Relaxed structures: TaZnAl2

In TaZnAl2, every Al atom was replaced by Si, Ga or Ge. Each began in the structure of TaZnAl2, and the atoms and the lattice relaxed within its symmetry.

TaZnAl2 (P4/mmm), relaxed in rev-vdW-DF2 (VASP):
{"group": "P4/mmm", "cell": {"a": 3.984, "c": 3.885}, "sites": [["Al", "2e", 0, 0.5, 0.5], ["Ta", "1a", 0, 0, 0], ["Zn", "1c", 0.5, 0.5, 0]]}

TaZnAl2 (P4/mmm), relaxed in r2SCAN+rVV10 (VASP):
{"group": "P4/mmm", "cell": {"a": 3.962, "c": 3.862}, "sites": [["Al", "2e", 0, 0.5, 0.5], ["Ta", "1a", 0, 0, 0], ["Zn", "1c", 0.5, 0.5, 0]]}

TaZnAl2 (P4/mmm), relaxed in MS1 (VASP):
{"group": "P4/mmm", "cell": {"a": 3.973, "c": 3.866}, "sites": [["Al", "2e", 0, 0.5, 0.5], ["Ta", "1a", 0, 0, 0], ["Zn", "1c", 0.5, 0.5, 0]]}

TaZnSi2 (P4/mmm), unstable to distortion according to a learned potential, relaxed in PBEsol (our DFT code):
{"group": "P4/mmm", "cell": {"a": 4.105, "c": 3.446}, "sites": [["Si", "2e", 0, 0.5, 0.5], ["Ta", "1a", 0, 0, 0], ["Zn", "1c", 0.5, 0.5, 0]]}

TaZnSi2 (P4/mmm), unstable to distortion according to a learned potential, relaxed in rev-vdW-DF2 (VASP):
{"group": "P4/mmm", "cell": {"a": 4.159, "c": 3.455}, "sites": [["Si", "2e", 0, 0.5, 0.5], ["Ta", "1a", 0, 0, 0], ["Zn", "1c", 0.5, 0.5, 0]]}

TaZnSi2 (P4/mmm), unstable to distortion according to a learned potential, relaxed in r2SCAN+rVV10 (VASP):
{"group": "P4/mmm", "cell": {"a": 4.055, "c": 3.535}, "sites": [["Si", "2e", 0, 0.5, 0.5], ["Ta", "1a", 0, 0, 0], ["Zn", "1c", 0.5, 0.5, 0]]}

TaZnSi2 (P4/mmm), unstable to distortion according to a learned potential, relaxed in MS1 (VASP):
{"group": "P4/mmm", "cell": {"a": 4.129, "c": 3.425}, "sites": [["Si", "2e", 0, 0.5, 0.5], ["Ta", "1a", 0, 0, 0], ["Zn", "1c", 0.5, 0.5, 0]]}

TaZnGa2 (P4/mmm), relaxed in PBEsol (our DFT code):
{"group": "P4/mmm", "cell": {"a": 3.968, "c": 3.836}, "sites": [["Ga", "2e", 0, 0.5, 0.5], ["Ta", "1a", 0, 0, 0], ["Zn", "1c", 0.5, 0.5, 0]]}

TaZnGa2 (P4/mmm), relaxed in rev-vdW-DF2 (VASP):
{"group": "P4/mmm", "cell": {"a": 4.006, "c": 3.861}, "sites": [["Ga", "2e", 0, 0.5, 0.5], ["Ta", "1a", 0, 0, 0], ["Zn", "1c", 0.5, 0.5, 0]]}

TaZnGa2 (P4/mmm), relaxed in r2SCAN+rVV10 (VASP):
{"group": "P4/mmm", "cell": {"a": 3.967, "c": 3.85}, "sites": [["Ga", "2e", 0, 0.5, 0.5], ["Ta", "1a", 0, 0, 0], ["Zn", "1c", 0.5, 0.5, 0]]}

TaZnGa2 (P4/mmm), relaxed in MS1 (VASP):
{"group": "P4/mmm", "cell": {"a": 3.968, "c": 3.864}, "sites": [["Ga", "2e", 0, 0.5, 0.5], ["Ta", "1a", 0, 0, 0], ["Zn", "1c", 0.5, 0.5, 0]]}

TaZnGe2 (P4/mmm), unstable to distortion according to a learned potential, relaxed in PBEsol (our DFT code):
{"group": "P4/mmm", "cell": {"a": 4.743, "c": 2.867}, "sites": [["Ge", "2e", 0, 0.5, 0.5], ["Ta", "1a", 0, 0, 0], ["Zn", "1c", 0.5, 0.5, 0]]}

TaZnGe2 (P4/mmm), unstable to distortion according to a learned potential, relaxed in rev-vdW-DF2 (VASP):
{"group": "P4/mmm", "cell": {"a": 4.805, "c": 2.898}, "sites": [["Ge", "2e", 0, 0.5, 0.5], ["Ta", "1a", 0, 0, 0], ["Zn", "1c", 0.5, 0.5, 0]]}

TaZnGe2 (P4/mmm), unstable to distortion according to a learned potential, relaxed in r2SCAN+rVV10 (VASP):
{"group": "P4/mmm", "cell": {"a": 4.768, "c": 2.87}, "sites": [["Ge", "2e", 0, 0.5, 0.5], ["Ta", "1a", 0, 0, 0], ["Zn", "1c", 0.5, 0.5, 0]]}

TaZnGe2 (P4/mmm), unstable to distortion according to a learned potential, relaxed in MS1 (VASP):
{"group": "P4/mmm", "cell": {"a": 4.744, "c": 2.859}, "sites": [["Ge", "2e", 0, 0.5, 0.5], ["Ta", "1a", 0, 0, 0], ["Zn", "1c", 0.5, 0.5, 0]]}

TaZnSi2 (P4/mmm), held on the lattice of TaZnAl2, relaxed in r2SCAN (our DFT code):
{"group": "P4/mmm", "cell": {"a": 3.97, "c": 3.869}, "sites": [["Si", "2e", 0, 0.5, 0.5], ["Ta", "1a", 0, 0, 0], ["Zn", "1c", 0.5, 0.5, 0]]}

TaZnSi2 (P4/mmm), held on the lattice of TaZnAl2, relaxed in PBEsol (our DFT code):
{"group": "P4/mmm", "cell": {"a": 3.958, "c": 3.863}, "sites": [["Si", "2e", 0, 0.5, 0.5], ["Ta", "1a", 0, 0, 0], ["Zn", "1c", 0.5, 0.5, 0]]}

TaZnSi2 (P4/mmm), held on the lattice of TaZnAl2, relaxed in rev-vdW-DF2 (VASP):
{"group": "P4/mmm", "cell": {"a": 3.984, "c": 3.885}, "sites": [["Si", "2e", 0, 0.5, 0.5], ["Ta", "1a", 0, 0, 0], ["Zn", "1c", 0.5, 0.5, 0]]}

TaZnSi2 (P4/mmm), held on the lattice of TaZnAl2, relaxed in r2SCAN+rVV10 (VASP):
{"group": "P4/mmm", "cell": {"a": 3.962, "c": 3.862}, "sites": [["Si", "2e", 0, 0.5, 0.5], ["Ta", "1a", 0, 0, 0], ["Zn", "1c", 0.5, 0.5, 0]]}

TaZnSi2 (P4/mmm), held on the lattice of TaZnAl2, relaxed in MS1 (VASP):
{"group": "P4/mmm", "cell": {"a": 3.973, "c": 3.866}, "sites": [["Si", "2e", 0, 0.5, 0.5], ["Ta", "1a", 0, 0, 0], ["Zn", "1c", 0.5, 0.5, 0]]}
